Relaxed structures: Sc6P2As3Sb

In Sc6P2As3Sb, one As atom in 9 (site 1 of 2) was replaced by Si, Ge or Te. All runs used one cell of 36 atoms, in which the atoms and the lattice relaxed.

Sc6P2As3Sb (P-1), relaxed in r2SCAN:
{"group": "P-1", "cell": {"a": 3.876, "b": 7.794, "c": 8.673, "alpha": 102.68, "beta": 102.91, "gamma": 90.0}, "sites": [["As", "1c", 0, 0.5, 0], ["As", "2i", 0.3356, 0.1682, 0.6712], ["P", "2i", 0.3317, 0.6639, 0.6634], ["Sb", "1a", 0, 0, 0], ["Sc", "2i", 0.17, 0.5798, 0.3399], ["Sc", "2i", 0.1739, 0.0941, 0.3478], ["Sc", "2i", 0.4962, 0.7331, 0.9924]]}

Sc6P2As3Sb (P-1), relaxed in PBEsol:
{"group": "P-1", "cell": {"a": 3.823, "b": 7.705, "c": 8.561, "alpha": 77.4, "beta": 77.11, "gamma": 90.0}, "sites": [["As", "1c", 0, 0.5, 0], ["As", "2i", 0.3366, 0.1679, 0.3269], ["P", "2i", 0.3316, 0.664, 0.3367], ["Sb", "1a", 0, 0, 0], ["Sc", "2i", 0.1697, 0.5794, 0.6605], ["Sc", "2i", 0.1744, 0.0952, 0.6512], ["Sc", "2i", 0.4953, 0.7322, 0.0092]]}

Si substituting for As (site 1 of 2) in Sc6P2As3Sb (P-1), 1 in 9, relaxed in r2SCAN:
{"group": "P-1", "cell": {"a": 8.705, "b": 10.261, "c": 10.263, "alpha": 111.01, "beta": 94.89, "gamma": 114.76}, "sites": [["As", "2i", 0.1677, 0.5583, 0.8867], ["As", "2i", 0.1677, 0.8917, 0.2203], ["As", "2i", 0.1681, 0.2251, 0.5536], ["As", "2i", 0.4998, 0.6663, 0.6662], ["P", "2i", 0.3354, 0.9467, 0.6097], ["P", "2i", 0.3357, 0.2807, 0.9436], ["P", "2i", 0.3365, 0.6142, 0.2768], ["Sb", "1g", 0, 0.5, 0.5], ["Sb", "2i", 0.0004, 0.1666, 0.1663], ["Sc", "2i", 0.0942, 0.0388, 0.6909], ["Sc", "2i", 0.0945, 0.7056, 0.3572], ["Sc", "2i", 0.0947, 0.3725, 0.024], ["Sc", "2i", 0.2675, 0.4264, 0.4184], ["Sc", "2i", 0.2678, 0.7602, 0.7525], ["Sc", "2i", 0.2681, 0.0929, 0.0853], ["Sc", "2i", 0.4203, 0.1366, 0.4767], ["Sc", "2i", 0.4204, 0.4702, 0.8102], ["Sc", "2i", 0.4212, 0.8051, 0.1424], ["Si", "1d", 0.5, 0, 0]]}

Si substituting for As (site 1 of 2) in Sc6P2As3Sb (P-1), 1 in 9, relaxed in PBEsol:
{"group": "P-1", "cell": {"a": 8.596, "b": 10.131, "c": 10.132, "alpha": 110.99, "beta": 94.91, "gamma": 114.74}, "sites": [["As", "2i", 0.1678, 0.5594, 0.8859], ["As", "2i", 0.1678, 0.8926, 0.2192], ["As", "2i", 0.168, 0.2259, 0.5527], ["As", "2i", 0.4998, 0.6664, 0.6664], ["P", "2i", 0.3353, 0.9467, 0.6098], ["P", "2i", 0.3356, 0.2805, 0.9436], ["P", "2i", 0.3363, 0.6142, 0.2767], ["Sb", "1g", 0, 0.5, 0.5], ["Sb", "2i", 0.0001, 0.1666, 0.1662], ["Sc", "2i", 0.0951, 0.0395, 0.6908], ["Sc", "2i", 0.0952, 0.7063, 0.3571], ["Sc", "2i", 0.0954, 0.3731, 0.0238], ["Sc", "2i", 0.2679, 0.7606, 0.7514], ["Sc", "2i", 0.2681, 0.4273, 0.4178], ["Sc", "2i", 0.2682, 0.0941, 0.0849], ["Sc", "2i", 0.4207, 0.4706, 0.8101], ["Sc", "2i", 0.4207, 0.137, 0.4765], ["Sc", "2i", 0.4214, 0.8049, 0.1428], ["Si", "1d", 0.5, 0, 0]]}

Ge substituting for As (site 1 of 2) in Sc6P2As3Sb (P-1), 1 in 9, relaxed in r2SCAN:
{"group": "P-1", "cell": {"a": 8.709, "b": 10.265, "c": 10.267, "alpha": 110.99, "beta": 94.89, "gamma": 114.78}, "sites": [["As", "2i", 0.1677, 0.8917, 0.2203], ["As", "2i", 0.1677, 0.5582, 0.8867], ["As", "2i", 0.1681, 0.2251, 0.5536], ["As", "2i", 0.4999, 0.6662, 0.6662], ["Ge", "1d", 0.5, 0, 0], ["P", "2i", 0.3354, 0.9467, 0.6096], ["P", "2i", 0.3357, 0.2807, 0.9436], ["P", "2i", 0.3364, 0.614, 0.277], ["Sb", "1g", 0, 0.5, 0.5], ["Sb", "2i", 0.0001, 0.1668, 0.1664], ["Sc", "2i", 0.0942, 0.0387, 0.6909], ["Sc", "2i", 0.0944, 0.7056, 0.3572], ["Sc", "2i", 0.0945, 0.3724, 0.0239], ["Sc", "2i", 0.2673, 0.0931, 0.0856], ["Sc", "2i", 0.2674, 0.7595, 0.7518], ["Sc", "2i", 0.2674, 0.4263, 0.4185], ["Sc", "2i", 0.4203, 0.1366, 0.4767], ["Sc", "2i", 0.4203, 0.4702, 0.8102], ["Sc", "2i", 0.421, 0.8045, 0.1428]]}

Ge substituting for As (site 1 of 2) in Sc6P2As3Sb (P-1), 1 in 9, relaxed in PBEsol:
{"group": "P-1", "cell": {"a": 8.6, "b": 10.136, "c": 10.137, "alpha": 110.98, "beta": 94.91, "gamma": 114.76}, "sites": [["As", "2i", 0.1678, 0.8926, 0.2192], ["As", "2i", 0.1678, 0.5594, 0.886], ["As", "2i", 0.168, 0.2259, 0.5527], ["As", "2i", 0.5, 0.6663, 0.6663], ["Ge", "1d", 0.5, 0, 0], ["P", "2i", 0.3353, 0.9467, 0.6097], ["P", "2i", 0.3355, 0.2806, 0.9436], ["P", "2i", 0.3361, 0.6139, 0.2769], ["Sb", "1g", 0, 0.5, 0.5], ["Sb", "2i", 0.0004, 0.8332, 0.8336], ["Sc", "2i", 0.0951, 0.7063, 0.3571], ["Sc", "2i", 0.0951, 0.0394, 0.6908], ["Sc", "2i", 0.0952, 0.373, 0.0238], ["Sc", "2i", 0.2672, 0.0945, 0.0853], ["Sc", "2i", 0.2674, 0.7597, 0.7505], ["Sc", "2i", 0.268, 0.4272, 0.418], ["Sc", "2i", 0.4206, 0.1369, 0.4764], ["Sc", "2i", 0.4207, 0.4707, 0.8102], ["Sc", "2i", 0.4212, 0.8041, 0.1434]]}

Te substituting for As (site 1 of 2) in Sc6P2As3Sb (P-1), 1 in 9, relaxed in r2SCAN:
{"group": "P-1", "cell": {"a": 8.742, "b": 10.309, "c": 10.31, "alpha": 110.8, "beta": 94.91, "gamma": 114.9}, "sites": [["As", "2i", 0.168, 0.2245, 0.5543], ["As", "2i", 0.1686, 0.8917, 0.2205], ["As", "2i", 0.1692, 0.5587, 0.8876], ["As", "2i", 0.498, 0.334, 0.3341], ["P", "2i", 0.3344, 0.6106, 0.2792], ["P", "2i", 0.3358, 0.2804, 0.9437], ["P", "2i", 0.3365, 0.9472, 0.61], ["Sb", "1g", 0, 0.5, 0.5], ["Sb", "2i", 0.0066, 0.8314, 0.8316], ["Sc", "2i", 0.0927, 0.3713, 0.0231], ["Sc", "2i", 0.0928, 0.7058, 0.3572], ["Sc", "2i", 0.0941, 0.0387, 0.6905], ["Sc", "2i", 0.2546, 0.0984, 0.0898], ["Sc", "2i", 0.2619, 0.7491, 0.74], ["Sc", "2i", 0.2658, 0.4244, 0.4198], ["Sc", "2i", 0.4175, 0.7943, 0.1505], ["Sc", "2i", 0.4193, 0.1362, 0.4761], ["Sc", "2i", 0.4199, 0.4704, 0.8103], ["Te", "1d", 0.5, 0, 0]]}

Te substituting for As (site 1 of 2) in Sc6P2As3Sb (P-1), 1 in 9, relaxed in PBEsol:
{"group": "P-1", "cell": {"a": 8.634, "b": 10.173, "c": 10.174, "alpha": 110.8, "beta": 94.97, "gamma": 114.82}, "sites": [["As", "2i", 0.1677, 0.2252, 0.5535], ["As", "2i", 0.1685, 0.8925, 0.2194], ["As", "2i", 0.1692, 0.5598, 0.8866], ["As", "2i", 0.4975, 0.3341, 0.3342], ["P", "2i", 0.334, 0.6103, 0.2793], ["P", "2i", 0.3356, 0.2804, 0.9435], ["P", "2i", 0.3363, 0.9471, 0.6099], ["Sb", "1g", 0, 0.5, 0.5], ["Sb", "2i", 0.0071, 0.831, 0.8314], ["Sc", "2i", 0.094, 0.7063, 0.357], ["Sc", "2i", 0.0942, 0.3724, 0.0232], ["Sc", "2i", 0.0949, 0.0392, 0.6905], ["Sc", "2i", 0.2554, 0.0991, 0.089], ["Sc", "2i", 0.2638, 0.7507, 0.7397], ["Sc", "2i", 0.2661, 0.4253, 0.4196], ["Sc", "2i", 0.4182, 0.7951, 0.1502], ["Sc", "2i", 0.4198, 0.1368, 0.4763], ["Sc", "2i", 0.4206, 0.4707, 0.8101], ["Te", "1d", 0.5, 0, 0]]}
